Lu3O8 (P-62m)

Lu3O8 was derived from U3O8 (P-62m) by replacing U by Lu.

How was it computed?
We optimised the atoms and lattice with plane-wave PBEsol in our DFT code, keeping the symmetry. We then ran TASK (VASP) on the result. For comparison we relaxed it with the hybrid HSE06 (our DFT code) and the machine-learned potential SevenNet-0.

Computing times, on virtual CPUs of a shared AMD EPYC server
Method | k-points | One run
PBEsol (our DFT code) | 5×5×7 | 36 s on 1 CPU
TASK (VASP) | 5×5×7 | not given
r2SCAN (our DFT code) | 5×5×7 | 29 s on 1 CPU
HSE06 (our DFT code) | 5×5×7 | 2.3 min on 6 CPUs
SevenNet-0 | n/a | under 1 s on 1 CPU
One run is the wall time to compute the 11-atom cell from scratch, at fixed geometry with those k-points, plus any analysis of its bands, orbitals and charges, which differs between methods.

An atom moved by 1.0 Å as the cell relaxed, so its bonds may not be those that it was built with. A machine-learned potential finds that this structure, once disturbed, distorts and gains at least 413 meV per atom. HSE06 tends to make a metal's bands too wide and its moments too large, so a GGA is often nearer to measurement. TASK is a meta-GGA for band gaps, whose exchange depends strongly on the kinetic energy density, with LDA correlation. The density of states is a broadened average over interpolated bands, and can be 20% or more from the value at the Fermi level itself.

Where are the atoms?
The crystal is hexagonal, P-62m (No. 189), with a = 6.820 Å, c = 3.795 Å. Its sites are O 3g (0, 0.5007, 1/2), 2c (1/3, 2/3, 0), 3f (0, 0.8383, 0); Lu 3f (0, 0.3696, 0).

What does the calculation predict?
Property | PBEsol | HSE06 | SevenNet-0 | TASK
Formation energy (eV/atom) | −1.606 | −1.348 | −1.769 | n/a
Volume per atom (Å³) | 13.89 | 14.50 | 15.86 | n/a
Density of states within 0.4 eV of E_F (states/eV per atom) | 0.98 | 0.42 | n/a | 0.80
Highest phonon at Γ (cm⁻¹) | 505 | n/a | 821 | n/a

It has no band gap in PBEsol, and the states at the Fermi level are mainly O p. It has none in HSE06 either.

What is known of its stability?
At 0 K, PBEsol finds it unstable, with imaginary vibration at the zone centre (down to 390i cm⁻¹).